Relaxed structures: SiSH2

In SiSH2, every S atom was replaced by Se or Te. Each began in the structure of SiSH2, and the atoms and the lattice relaxed within its symmetry.

SiSH2 (Cm), relaxed in rVV10 (VASP) (doubtful):
{"group": "Cm", "cell": {"a": 5.8, "b": 3.349, "c": 7.56, "beta": 107.07}, "sites": [["H", "2a", 0.1092, 0.5, 0.6127], ["H", "2a", 0.4876, 0, 0.542], ["S", "2a", 0.2393, 0.5, 0.1847], ["Si", "2a", 0.0025, 0, 0.0014]]}

SiSH2 (Cm), relaxed in LDA (our DFT code):
{"group": "Cm", "cell": {"a": 5.567, "b": 3.216, "c": 7.299, "beta": 107.08}, "sites": [["H", "2a", 0.1055, 0.5, 0.6233], ["H", "2a", 0.4888, 0, 0.5339], ["S", "2a", 0.2422, 0.5, 0.1871], ["Si", "2a", 0.0021, 0, 0.9965]]}

SiSH2 (Cm), relaxed in SCAN+rVV10 (VASP):
{"group": "Cm", "cell": {"a": 5.663, "b": 3.273, "c": 7.814, "beta": 105.82}, "sites": [["H", "2a", 0.1003, 0.5, 0.6104], ["H", "2a", 0.4781, 0, 0.5433], ["S", "2a", 0.2462, 0.5, 0.1807], ["Si", "2a", 0.0141, 0, 0.0064]]}

SiSH2 (Cm), relaxed in optB88-vdW (SIESTA):
{"group": "Cm", "cell": {"a": 5.802, "b": 3.347, "c": 7.639, "beta": 105.9}, "sites": [["H", "2a", 0.1078, 0.5, 0.6119], ["H", "2a", 0.4857, 0, 0.5373], ["S", "2a", 0.2392, 0.5, 0.1881], ["Si", "2a", 0.0059, 0, 0.0034]]}

SiSeH2 (Cm), relaxed in rVV10 (VASP) (doubtful):
{"group": "Cm", "cell": {"a": 6.178, "b": 3.567, "c": 7.604, "beta": 108.09}, "sites": [["H", "2a", 0.1063, 0.5, 0.6199], ["H", "2a", 0.493, 0, 0.5457], ["Se", "2a", 0.2406, 0.5, 0.1861], ["Si", "2a", 0.4987, 0.5, 0.989]]}

SiSeH2 (Cm), relaxed in r2SCAN+rVV10 (our DFT code):
{"group": "Cm", "cell": {"a": 6.036, "b": 3.485, "c": 8.01, "beta": 106.15}, "sites": [["H", "2a", 0.1044, 0.5, 0.6146], ["H", "2a", 0.4926, 0, 0.5453], ["Se", "2a", 0.2378, 0.5, 0.1816], ["Si", "2a", 0.0038, 0, 0.9992]]}

SiSeH2 (Cm), relaxed in SCAN+rVV10 (VASP) (doubtful: it relaxed to a cell whose proportions differ from the given one's by over 8%):
{"group": "Cm", "cell": {"a": 6.018, "b": 3.474, "c": 8.037, "beta": 106.23}, "sites": [["H", "2a", 0.106, 0.5, 0.6124], ["H", "2a", 0.4936, 0, 0.5433], ["Se", "2a", 0.2368, 0.5, 0.1833], ["Si", "2a", 0.0023, 0, 0.0017]]}

SiSeH2 (Cm), relaxed in optB88-vdW (SIESTA):
{"group": "Cm", "cell": {"a": 6.175, "b": 3.565, "c": 7.742, "beta": 106.63}, "sites": [["H", "2a", 0.1046, 0.5, 0.6168], ["H", "2a", 0.4869, 0, 0.5447], ["Se", "2a", 0.2418, 0.5, 0.1872], ["Si", "2a", 0.0052, 0, 0.992]]}

SiTeH2 (Cm), relaxed in rVV10 (VASP) (doubtful):
{"group": "Cm", "cell": {"a": 6.727, "b": 3.879, "c": 7.479, "beta": 109.19}, "sites": [["H", "2a", 0.1099, 0.5, 0.6249], ["H", "2a", 0.4963, 0, 0.5635], ["Si", "2a", 0.4931, 0.5, 0.9674], ["Te", "2a", 0.2392, 0.5, 0.185]]}

SiTeH2 (Cm), relaxed in r2SCAN+rVV10 (our DFT code) (doubtful: it relaxed to a cell whose proportions differ from the given one's by over 8%):
{"group": "Cm", "cell": {"a": 6.576, "b": 3.796, "c": 8.118, "beta": 107.25}, "sites": [["H", "2a", 0.1065, 0.5, 0.6193], ["H", "2a", 0.4961, 0, 0.559], ["Si", "2a", 0.4989, 0.5, 0.9834], ["Te", "2a", 0.2371, 0.5, 0.179]]}

SiTeH2 (Cm), relaxed in SCAN+rVV10 (VASP) (doubtful: it relaxed to a cell whose proportions differ from the given one's by over 8%):
{"group": "Cm", "cell": {"a": 6.545, "b": 3.779, "c": 8.103, "beta": 107.52}, "sites": [["H", "2a", 0.1062, 0.5, 0.6201], ["H", "2a", 0.4957, 0, 0.5581], ["Si", "2a", 0.4985, 0.5, 0.9833], ["Te", "2a", 0.2382, 0.5, 0.1793]]}

SiTeH2 (Cm), relaxed in optB88-vdW (SIESTA):
{"group": "Cm", "cell": {"a": 6.722, "b": 3.877, "c": 7.686, "beta": 108.29}, "sites": [["H", "2a", 0.1083, 0.5, 0.6206], ["H", "2a", 0.4901, 0, 0.5627], ["Si", "2a", 0.4985, 0.5, 0.9719], ["Te", "2a", 0.2418, 0.5, 0.1855]]}

SiSeH2 (Cm), held on the lattice of SiSH2, relaxed in rVV10 (VASP) (doubtful):
{"group": "Cm", "cell": {"a": 5.8, "b": 3.349, "c": 7.56, "beta": 107.08}, "sites": [["H", "2a", 0.1089, 0.5, 0.6199], ["H", "2a", 0.4906, 0, 0.5451], ["Se", "2a", 0.242, 0.5, 0.19], ["Si", "2a", 0.4971, 0.5, 0.9857]]}

SiSeH2 (Cm), held on the lattice of SiSH2, relaxed in r2SCAN+rVV10 (our DFT code):
{"group": "Cm", "cell": {"a": 5.686, "b": 3.282, "c": 7.871, "beta": 105.34}, "sites": [["H", "2a", 0.1042, 0.5, 0.6179], ["H", "2a", 0.4916, 0, 0.5433], ["Se", "2a", 0.2397, 0.5, 0.1854], ["Si", "2a", 0.0031, 0, 0.9942]]}

SiSeH2 (Cm), held on the lattice of SiSH2, relaxed in SCAN+rVV10 (VASP):
{"group": "Cm", "cell": {"a": 5.664, "b": 3.272, "c": 7.809, "beta": 105.72}, "sites": [["H", "2a", 0.1069, 0.5, 0.617], ["H", "2a", 0.4926, 0, 0.542], ["Se", "2a", 0.2389, 0.5, 0.1873], ["Si", "2a", 0.0002, 0, 0.9944]]}

SiSeH2 (Cm), held on the lattice of SiSH2, relaxed in optB88-vdW (SIESTA):
{"group": "Cm", "cell": {"a": 5.802, "b": 3.347, "c": 7.641, "beta": 105.87}, "sites": [["H", "2a", 0.1075, 0.5, 0.6174], ["H", "2a", 0.4831, 0, 0.5455], ["Se", "2a", 0.2441, 0.5, 0.1908], ["Si", "2a", 0.0039, 0, 0.987]]}
